Relaxed structures: WC

One point defect at a time was put into WC: C vacancy (site 1 of 2); W vacancy (site 1 of 2); C interstitial. The perfect cell has 28 atoms. Its lattice was held, and the atoms relaxed.

A neutral C vacancy (site 1 of 2) in WC (R3m), 28-atom cell, relaxed in rev-vdW-DF2 (VASP):
{"group": "R3", "cell": {"a": 7.814, "c": 16.63}, "sites": [["C", "3a", 0, 0, 0.8698], ["C", "9b", 0.0466, 0.2394, 0.3759], ["C", "9b", 0.0472, 0.2379, 0.5415], ["C", "9b", 0.1405, 0.7116, 0.8766], ["C", "9b", 0.1422, 0.7136, 0.7097], ["W", "3a", 0, 0, 0.1242], ["W", "3a", 0, 0, 0.2947], ["W", "9b", 0.042, 0.2303, 0.9582], ["W", "9b", 0.0487, 0.2413, 0.7876], ["W", "9b", 0.1413, 0.7112, 0.1236], ["W", "9b", 0.1456, 0.7145, 0.2942]]}

A neutral W vacancy (site 1 of 2) in WC (R3m), 28-atom cell, relaxed in rev-vdW-DF2 (VASP):
{"group": "R3", "cell": {"a": 7.814, "c": 16.63}, "sites": [["C", "3a", 0, 0, 0.2832], ["C", "3a", 0, 0, 0.4481], ["C", "9b", 0.0473, 0.2345, 0.9466], ["C", "9b", 0.0488, 0.241, 0.1109], ["C", "9b", 0.1359, 0.7145, 0.4494], ["C", "9b", 0.1411, 0.7159, 0.2793], ["W", "3a", 0, 0, 0.8545], ["W", "9b", 0.0508, 0.2338, 0.5344], ["W", "9b", 0.0543, 0.242, 0.3605], ["W", "9b", 0.1409, 0.7171, 0.6937], ["W", "9b", 0.1464, 0.7199, 0.8648]]}

A neutral C interstitial in WC (R3m), 28-atom cell, relaxed in rev-vdW-DF2 (VASP) (doubtful: the result may have an error that comes from the set-up or the analysis):
{"group": "R3", "cell": {"a": 7.814, "c": 16.63}, "sites": [["C", "3a", 0, 0, 0.0203], ["C", "3a", 0, 0, 0.7774], ["C", "3a", 0, 0, 0.8612], ["C", "9b", 0.0459, 0.2354, 0.5244], ["C", "9b", 0.0508, 0.2467, 0.6865], ["C", "9b", 0.142, 0.7131, 0.8569], ["C", "9b", 0.1497, 0.7203, 0.0189], ["W", "3a", 0, 0, 0.268], ["W", "3a", 0, 0, 0.4361], ["W", "9b", 0.0397, 0.2349, 0.1058], ["W", "9b", 0.048, 0.2405, 0.9381], ["W", "9b", 0.1135, 0.7233, 0.4402], ["W", "9b", 0.1437, 0.7144, 0.2721]]}
